Relaxed structures: In4Sb3Se

One point defect at a time was put into In4Sb3Se: Se vacancy; In-on-Se antisite; In-on-Sb antisite (site 1 of 2). The perfect cell has 32 atoms. Its lattice was held, and the atoms relaxed.

In4Sb3Se (I-42m), relaxed in PBEsol:
{"group": "I-42m", "cell": {"a": 6.529, "c": 12.919}, "sites": [["In", "8i", 0.2451, 0.2451, 0.377], ["Sb", "2a", 0, 0, 0], ["Sb", "4d", 0, 0.5, 0.25], ["Se", "2b", 0, 0, 0.5]]}

A neutral Se vacancy in In4Sb3Se (I-42m), 32-atom cell, relaxed in r2SCAN:
{"group": "I-4m2", "cell": {"a": 9.291, "c": 26.018}, "sites": [["In", "8i", 0, 0.1982, 0.9585], ["In", "8i", 0, 0.253, 0.6853], ["In", "8i", 0, 0.2532, 0.4363], ["In", "8i", 0, 0.2552, 0.1843], ["Sb", "4e", 0, 0, 0.2492], ["Sb", "4f", 0, 0.5, 0.5036], ["Sb", "16j", 0.236, 0.2503, 0.8795], ["Se", "2b", 0, 0, 0.5], ["Se", "2c", 0, 0.5, 0.25], ["Se", "2d", 0, 0.5, 0.75]]}

A neutral Se vacancy in In4Sb3Se (I-42m), 32-atom cell, relaxed in PBEsol:
{"group": "I-4m2", "cell": {"a": 9.233, "c": 25.838}, "sites": [["In", "8i", 0, 0.1956, 0.9593], ["In", "8i", 0, 0.2531, 0.4368], ["In", "8i", 0, 0.2542, 0.6849], ["In", "8i", 0, 0.2555, 0.1842], ["Sb", "4e", 0, 0, 0.2495], ["Sb", "4f", 0, 0.5, 0.5047], ["Sb", "16j", 0.2342, 0.2499, 0.8804], ["Se", "2b", 0, 0, 0.5], ["Se", "2c", 0, 0.5, 0.25], ["Se", "2d", 0, 0.5, 0.75]]}

A neutral In-on-Se antisite in In4Sb3Se (I-42m), 32-atom cell, relaxed in r2SCAN:
{"group": "I-4m2", "cell": {"a": 9.291, "c": 26.018}, "sites": [["In", "2a", 0, 0, 0], ["In", "8i", 0, 0.2374, 0.939], ["In", "8i", 0, 0.2431, 0.6925], ["In", "8i", 0, 0.2503, 0.4385], ["In", "8i", 0, 0.2618, 0.183], ["Sb", "4e", 0, 0, 0.2415], ["Sb", "4f", 0, 0.5, 0.5041], ["Sb", "16j", 0.2402, 0.2491, 0.6258], ["Se", "2b", 0, 0, 0.5], ["Se", "2c", 0, 0.5, 0.25], ["Se", "2d", 0, 0.5, 0.75]]}

A neutral In-on-Se antisite in In4Sb3Se (I-42m), 32-atom cell, relaxed in PBEsol:
{"group": "I-4m2", "cell": {"a": 9.233, "c": 25.838}, "sites": [["In", "2a", 0, 0, 0], ["In", "8i", 0, 0.2374, 0.9384], ["In", "8i", 0, 0.2427, 0.6932], ["In", "8i", 0, 0.2497, 0.4387], ["In", "8i", 0, 0.2636, 0.1827], ["Sb", "4e", 0, 0, 0.2405], ["Sb", "4f", 0, 0.5, 0.5044], ["Sb", "16j", 0.2394, 0.249, 0.6257], ["Se", "2b", 0, 0, 0.5], ["Se", "2c", 0, 0.5, 0.25], ["Se", "2d", 0, 0.5, 0.75]]}

A neutral In-on-Sb antisite (site 1 of 2) in In4Sb3Se (I-42m), 32-atom cell, relaxed in r2SCAN:
{"group": "I-4m2", "cell": {"a": 9.291, "c": 26.018}, "sites": [["In", "2a", 0, 0, 0], ["In", "8i", 0, 0.2413, 0.6899], ["In", "8i", 0, 0.2469, 0.9408], ["In", "8i", 0, 0.2488, 0.1862], ["In", "8i", 0, 0.2554, 0.4376], ["Sb", "2b", 0, 0, 0.5], ["Sb", "2c", 0, 0.5, 0.25], ["Sb", "2d", 0, 0.5, 0.75], ["Sb", "16j", 0.2459, 0.2513, 0.6254], ["Se", "4e", 0, 0, 0.2468], ["Se", "4f", 0, 0.5, 0.5002]]}

A neutral In-on-Sb antisite (site 1 of 2) in In4Sb3Se (I-42m), 32-atom cell, relaxed in PBEsol:
{"group": "I-4m2", "cell": {"a": 9.233, "c": 25.838}, "sites": [["In", "2a", 0, 0, 0], ["In", "8i", 0, 0.2404, 0.6901], ["In", "8i", 0, 0.2481, 0.9411], ["In", "8i", 0, 0.2486, 0.186], ["In", "8i", 0, 0.2555, 0.4374], ["Sb", "2b", 0, 0, 0.5], ["Sb", "2c", 0, 0.5, 0.25], ["Sb", "2d", 0, 0.5, 0.75], ["Sb", "16j", 0.2455, 0.2519, 0.6252], ["Se", "4e", 0, 0, 0.2465], ["Se", "4f", 0, 0.5, 0]]}
